Computed properties of TiAlNb5Ru7 (Amm2)

This crystal was built from TiTaNb5Ru7 (Amm2; itself made from NbRu by substitution) by replacing Ta by Al.

Method
The geometry is from PBE (420 eV cutoff) under symmetry constraints. Values from the machine-learned potential PET-OMat-S and r2SCAN follow a separate relaxation.

Computing times, on virtual CPUs of a shared Intel Xeon (Granite Rapids) server
Method | k-points | One run
PBE | 10×7×7 | 3.6 min on 4 CPUs
r2SCAN | 10×7×7 | 98 s on 6 CPUs
PET-OMat-S | n/a | under 1 s on 1 CPU
One run is the wall time to compute the 14-atom cell from scratch, at fixed geometry with those k-points, plus any analysis of its bands, orbitals and charges, which differs between methods.

A machine-learned potential finds that this structure, once disturbed, distorts and gains at least 9 meV per atom. The density of states is a broadened average over interpolated bands, and can be 20% or more from the value at the Fermi level itself.

Structure
data_TiAlNb5Ru7
_symmetry_space_group_name_H-M 'Amm2'
_symmetry_Int_Tables_number 38
_cell_length_a 3.089
_cell_length_b 4.42
_cell_length_c 31.738
_cell_angle_alpha 90
_cell_angle_beta 90
_cell_angle_gamma 90
loop_
_atom_site_label
_atom_site_fract_x
_atom_site_fract_y
_atom_site_fract_z
Ti1 0 0 0.1392
Nb1 0 0 0.0057
Nb2 0 0 0.4287
Nb3 0 0 0.8613
Nb4 0 0 0.2819
Nb5 0 0 0.7111
Ru1 0.5 0 0.9371
Ru2 0.5 0 0.3504
Ru3 0.5 0 0.7851
Ru4 0.5 0 0.2086
Ru5 0.5 0 0.641
Ru6 0.5 0 0.0732
Ru7 0.5 0 0.5037
Al1 0 0 0.573

Stability
At 0 K, PET-OMat-S finds it unstable, with imaginary vibration at the zone centre (down to 57i cm⁻¹).

Properties
Property | PBE | PET-OMat-S | r2SCAN
Formation energy (eV/atom) | −0.385 | −0.359 | −0.447
Volume per atom (Å³) | 15.48 | 15.58 | 15.27
Density of states within 0.4 eV of E_F (states/eV per atom) | 0.74 | n/a | 0.65

It has no band gap in PBE, and the states at the Fermi level are mainly Nb d and Ru d.